Relaxed structures: Nb3In

In Nb3In, one Nb atom in 24 was replaced by Ti, Hf or Ta. All runs used one cell of 32 atoms, in which the atoms and the lattice relaxed.

Nb3In (Pm-3n), relaxed in r2SCAN+SOC:
{"group": "Pm-3n", "cell": {"a": 5.306}, "sites": [["In", "2a", 0, 0, 0], ["Nb", "6d", 0, 0.25, 0.5]]}

Ti substituting for Nb in Nb3In (Pm-3n), 1 in 24, relaxed in r2SCAN:
{"group": "I-4m2", "cell": {"a": 10.599, "c": 10.632}, "sites": [["In", "8i", 0, 0.2476, 0.371], ["In", "8i", 0, 0.2547, 0.8761], ["Nb", "2a", 0, 0, 0], ["Nb", "2b", 0, 0, 0.5], ["Nb", "2c", 0, 0.5, 0.25], ["Nb", "4e", 0, 0, 0.2407], ["Nb", "4f", 0, 0.5, 0.0106], ["Nb", "16j", 0.1202, 0.2489, 0.6225], ["Nb", "16j", 0.1297, 0.249, 0.1242], ["Ti", "2d", 0, 0.5, 0.75]]}

Ti substituting for Nb in Nb3In (Pm-3n), 1 in 24, relaxed in PBEsol:
{"group": "I-4m2", "cell": {"a": 10.506, "c": 10.538}, "sites": [["In", "8i", 0, 0.2487, 0.3721], ["In", "8i", 0, 0.2537, 0.8751], ["Nb", "2a", 0, 0, 0], ["Nb", "2b", 0, 0, 0.5], ["Nb", "2c", 0, 0.5, 0.25], ["Nb", "4e", 0, 0, 0.244], ["Nb", "4f", 0, 0.5, 0.0073], ["Nb", "16j", 0.1218, 0.2491, 0.6227], ["Nb", "16j", 0.1276, 0.2489, 0.1243], ["Ti", "2d", 0, 0.5, 0.75]]}

Ti substituting for Nb in Nb3In (Pm-3n), 1 in 24, relaxed in r2SCAN+SOC:
{"group": "I-4m2", "cell": {"a": 10.599, "c": 10.632}, "sites": [["In", "8i", 0, 0.2474, 0.3709], ["In", "8i", 0, 0.2548, 0.8764], ["Nb", "2a", 0, 0, 0], ["Nb", "2b", 0, 0, 0.5], ["Nb", "2c", 0, 0.5, 0.25], ["Nb", "4e", 0, 0, 0.2402], ["Nb", "4f", 0, 0.5, 0.0109], ["Nb", "16j", 0.1199, 0.2489, 0.6226], ["Nb", "16j", 0.13, 0.249, 0.1243], ["Ti", "2d", 0, 0.5, 0.75]]}

Ti substituting for Nb in Nb3In (Pm-3n), 1 in 24, relaxed in HSE06:
{"group": "I-4m2", "cell": {"a": 10.564, "c": 10.601}, "sites": [["In", "8i", 0, 0.2465, 0.3696], ["In", "8i", 0, 0.2558, 0.8775], ["Nb", "2a", 0, 0, 0], ["Nb", "2b", 0, 0, 0.5], ["Nb", "2c", 0, 0.5, 0.25], ["Nb", "4e", 0, 0, 0.2365], ["Nb", "4f", 0, 0.5, 0.0136], ["Nb", "16j", 0.1177, 0.2487, 0.6221], ["Nb", "16j", 0.1321, 0.2489, 0.1244], ["Ti", "2d", 0, 0.5, 0.75]]}

Hf substituting for Nb in Nb3In (Pm-3n), 1 in 24, relaxed in r2SCAN:
{"group": "I-4m2", "cell": {"a": 10.625, "c": 10.668}, "sites": [["Hf", "2d", 0, 0.5, 0.75], ["In", "8i", 0, 0.247, 0.3708], ["In", "8i", 0, 0.2519, 0.8782], ["Nb", "2a", 0, 0, 0], ["Nb", "2b", 0, 0, 0.5], ["Nb", "2c", 0, 0.5, 0.25], ["Nb", "4e", 0, 0, 0.2412], ["Nb", "4f", 0, 0.5, 0.0152], ["Nb", "16j", 0.1201, 0.2482, 0.6218], ["Nb", "16j", 0.13, 0.2492, 0.1251]]}

Hf substituting for Nb in Nb3In (Pm-3n), 1 in 24, relaxed in PBEsol:
{"group": "I-4m2", "cell": {"a": 10.528, "c": 10.576}, "sites": [["Hf", "2d", 0, 0.5, 0.75], ["In", "8i", 0, 0.2479, 0.372], ["In", "8i", 0, 0.251, 0.8774], ["Nb", "2a", 0, 0, 0], ["Nb", "2b", 0, 0, 0.5], ["Nb", "2c", 0, 0.5, 0.25], ["Nb", "4e", 0, 0, 0.2443], ["Nb", "4f", 0, 0.5, 0.0128], ["Nb", "16j", 0.1216, 0.2485, 0.6223], ["Nb", "16j", 0.128, 0.2491, 0.1253]]}

Hf substituting for Nb in Nb3In (Pm-3n), 1 in 24, relaxed in r2SCAN+SOC:
{"group": "I-4m2", "cell": {"a": 10.622, "c": 10.669}, "sites": [["Hf", "2d", 0, 0.5, 0.75], ["In", "8i", 0, 0.2468, 0.3708], ["In", "8i", 0, 0.2521, 0.8784], ["Nb", "2a", 0, 0, 0], ["Nb", "2b", 0, 0, 0.5], ["Nb", "2c", 0, 0.5, 0.25], ["Nb", "4e", 0, 0, 0.2407], ["Nb", "4f", 0, 0.5, 0.0155], ["Nb", "16j", 0.1198, 0.2482, 0.622], ["Nb", "16j", 0.1302, 0.2492, 0.1252]]}

Ta substituting for Nb in Nb3In (Pm-3n), 1 in 24, relaxed in r2SCAN:
{"group": "I-4m2", "cell": {"a": 10.607, "c": 10.628}, "sites": [["In", "8i", 0, 0.2473, 0.3726], ["In", "8i", 0, 0.2524, 0.8779], ["Nb", "2a", 0, 0, 0], ["Nb", "2b", 0, 0, 0.5], ["Nb", "2c", 0, 0.5, 0.25], ["Nb", "4e", 0, 0, 0.242], ["Nb", "4f", 0, 0.5, 0.0094], ["Nb", "16j", 0.1204, 0.251, 0.6253], ["Nb", "16j", 0.1294, 0.2499, 0.1251], ["Ta", "2d", 0, 0.5, 0.75]]}

Ta substituting for Nb in Nb3In (Pm-3n), 1 in 24, relaxed in PBEsol:
{"group": "I-4m2", "cell": {"a": 10.513, "c": 10.537}, "sites": [["In", "8i", 0, 0.2484, 0.374], ["In", "8i", 0, 0.2511, 0.8767], ["Nb", "2a", 0, 0, 0], ["Nb", "2b", 0, 0, 0.5], ["Nb", "2c", 0, 0.5, 0.25], ["Nb", "4e", 0, 0, 0.2463], ["Nb", "4f", 0, 0.5, 0.0061], ["Nb", "16j", 0.1225, 0.251, 0.6255], ["Nb", "16j", 0.127, 0.2498, 0.1252], ["Ta", "2d", 0, 0.5, 0.75]]}

Ta substituting for Nb in Nb3In (Pm-3n), 1 in 24, relaxed in r2SCAN+SOC:
{"group": "I-4m2", "cell": {"a": 10.605, "c": 10.628}, "sites": [["In", "8i", 0, 0.2471, 0.3724], ["In", "8i", 0, 0.2526, 0.8781], ["Nb", "2a", 0, 0, 0], ["Nb", "2b", 0, 0, 0.5], ["Nb", "2c", 0, 0.5, 0.25], ["Nb", "4e", 0, 0, 0.2413], ["Nb", "4f", 0, 0.5, 0.0101], ["Nb", "16j", 0.1201, 0.251, 0.6254], ["Nb", "16j", 0.1298, 0.2499, 0.1252], ["Ta", "2d", 0, 0.5, 0.75]]}

Ta substituting for Nb in Nb3In (Pm-3n), 1 in 24, relaxed in HSE06:
{"group": "I-4m2", "cell": {"a": 10.571, "c": 10.598}, "sites": [["In", "8i", 0, 0.2459, 0.371], ["In", "8i", 0, 0.2537, 0.8796], ["Nb", "2a", 0, 0, 0], ["Nb", "2b", 0, 0, 0.5], ["Nb", "2c", 0, 0.5, 0.25], ["Nb", "4e", 0, 0, 0.2373], ["Nb", "4f", 0, 0.5, 0.0137], ["Nb", "16j", 0.1176, 0.2507, 0.6253], ["Nb", "16j", 0.1323, 0.2499, 0.1253], ["Ta", "2d", 0, 0.5, 0.75]]}
